Relaxed structures: BaRh2As2

A uniaxial stress strained BaRh2As2 along [001]. Positive strain is tensile. Indices refer to the conventional cell of the ordered crystal (I4/mmm). The atoms and the rest of the lattice relaxed, so that the only stress is the imposed one.

BaRh2As2 (I4/mmm), relaxed in WC (SIESTA):
{"group": "I4/mmm", "cell": {"a": 4.066, "c": 12.68}, "sites": [["As", "4e", 0, 0, 0.36], ["Ba", "2a", 0, 0, 0], ["Rh", "4d", 0, 0.5, 0.25]]}

BaRh2As2 (I4/mmm), -1% uniaxial strain along [001], relaxed in r2SCAN (VASP):
{"group": "I4/mmm", "cell": {"a": 4.066, "c": 12.903}, "sites": [["As", "4e", 0, 0, 0.3556], ["Ba", "2a", 0, 0, 0], ["Rh", "4d", 0, 0.5, 0.25]]}

BaRh2As2 (I4/mmm), -1% uniaxial strain along [001], relaxed in PBEsol (VASP):
{"group": "I4/mmm", "cell": {"a": 4.03, "c": 12.671}, "sites": [["As", "4e", 0, 0, 0.3583], ["Ba", "2a", 0, 0, 0], ["Rh", "4d", 0, 0.5, 0.25]]}

BaRh2As2 (I4/mmm), -1% uniaxial strain along [001], relaxed in WC (SIESTA):
{"group": "I4/mmm", "cell": {"a": 4.08, "c": 12.553}, "sites": [["As", "4e", 0, 0, 0.3603], ["Ba", "2a", 0, 0, 0], ["Rh", "4d", 0, 0.5, 0.25]]}

BaRh2As2 (I4/mmm), +1% uniaxial strain along [001], relaxed in r2SCAN (VASP):
{"group": "I4/mmm", "cell": {"a": 4.042, "c": 13.164}, "sites": [["As", "4e", 0, 0, 0.3549], ["Ba", "2a", 0, 0, 0], ["Rh", "4d", 0, 0.5, 0.25]]}

BaRh2As2 (I4/mmm), +1% uniaxial strain along [001], relaxed in PBEsol (VASP):
{"group": "I4/mmm", "cell": {"a": 4.008, "c": 12.927}, "sites": [["As", "4e", 0, 0, 0.3574], ["Ba", "2a", 0, 0, 0], ["Rh", "4d", 0, 0.5, 0.25]]}

BaRh2As2 (I4/mmm), +1% uniaxial strain along [001], relaxed in WC (SIESTA):
{"group": "I4/mmm", "cell": {"a": 4.052, "c": 12.806}, "sites": [["As", "4e", 0, 0, 0.3597], ["Ba", "2a", 0, 0, 0], ["Rh", "4d", 0, 0.5, 0.25]]}

BaRh2As2 (I4/mmm), +2% uniaxial strain along [001], relaxed in r2SCAN (VASP):
{"group": "I4/mmm", "cell": {"a": 4.032, "c": 13.294}, "sites": [["As", "4e", 0, 0, 0.3545], ["Ba", "2a", 0, 0, 0], ["Rh", "4d", 0, 0.5, 0.25]]}

BaRh2As2 (I4/mmm), +2% uniaxial strain along [001], relaxed in PBEsol (VASP):
{"group": "I4/mmm", "cell": {"a": 3.998, "c": 13.055}, "sites": [["As", "4e", 0, 0, 0.3569], ["Ba", "2a", 0, 0, 0], ["Rh", "4d", 0, 0.5, 0.25]]}

BaRh2As2 (I4/mmm), +2% uniaxial strain along [001], relaxed in WC (SIESTA):
{"group": "I4/mmm", "cell": {"a": 4.041, "c": 12.933}, "sites": [["As", "4e", 0, 0, 0.3593], ["Ba", "2a", 0, 0, 0], ["Rh", "4d", 0, 0.5, 0.25]]}

BaRh2As2 (I4/mmm), +2% uniaxial strain along [001], other dimensions held, relaxed in r2SCAN (VASP):
{"group": "I4/mmm", "cell": {"a": 4.054, "c": 13.294}, "sites": [["As", "4e", 0, 0, 0.3539], ["Ba", "2a", 0, 0, 0], ["Rh", "4d", 0, 0.5, 0.25]]}

BaRh2As2 (I4/mmm), +2% uniaxial strain along [001], other dimensions held, relaxed in PBEsol (VASP):
{"group": "I4/mmm", "cell": {"a": 4.019, "c": 13.055}, "sites": [["As", "4e", 0, 0, 0.3563], ["Ba", "2a", 0, 0, 0], ["Rh", "4d", 0, 0.5, 0.25]]}

BaRh2As2 (I4/mmm), +2% uniaxial strain along [001], other dimensions held, relaxed in WC (SIESTA):
{"group": "I4/mmm", "cell": {"a": 4.065, "c": 12.933}, "sites": [["As", "4e", 0, 0, 0.3587], ["Ba", "2a", 0, 0, 0], ["Rh", "4d", 0, 0.5, 0.25]]}
